Relaxed structures: WMoTe4

Sheets with different numbers of (100) layers were taken from layered WMoTe4, stacked as in the bulk. Indices refer to the conventional cell of the ordered crystal (Cm). On the hexagonal axes of the simpler crystal in which Mo and W aren't told apart, (100) is of the type {0001}. Each sheet stands free in vacuum, and its atoms and in-plane lattice relaxed.

WMoTe4 (Cm), relaxed in r2SCAN+D3(BJ) (VASP):
{"group": "Cm", "cell": {"a": 14.304, "b": 3.542, "c": 6.136, "beta": 98.24}, "sites": [["Mo", "2a", 0.0003, 0.5, 0.4992], ["Te", "2a", 0.1269, 0.5, 0.8754], ["Te", "2a", 0.1272, 0, 0.3761], ["Te", "2a", 0.3734, 0.5, 0.2912], ["Te", "2a", 0.3738, 0, 0.7909], ["W", "2a", 0.0004, 0, 0.0011]]}

A sheet of WMoTe4 (Cm), 1 layer, relaxed in r2SCAN+D3(BJ) (VASP):
6
Lattice="6.1344 0 0 0 3.5406 0 0 0 16.6288" pbc="T T F"
Te 4.088 0 6.513
Te 1.024 1.77 6.517
W 6.129 0 8.312
Mo 3.072 1.77 8.312
Te 4.088 0 10.112
Te 1.024 1.77 10.107

A sheet of WMoTe4 (Cm), 2 layers, relaxed in r2SCAN+D3(BJ) (VASP):
12
Lattice="6.1343 0 0 0 3.5408 0 0 0 23.4692" pbc="T T F"
Te 4.087 0 6.38
Te 1.023 1.77 6.385
W 6.127 0 8.178
Mo 3.071 1.77 8.178
Te 4.087 0 9.978
Te 1.023 1.77 9.972
Te 0.001 0 13.493
Te 3.065 1.77 13.49
Mo 2.049 0 15.287
W 5.106 1.77 15.286
Te 0.001 0 17.081
Te 3.065 1.77 17.085
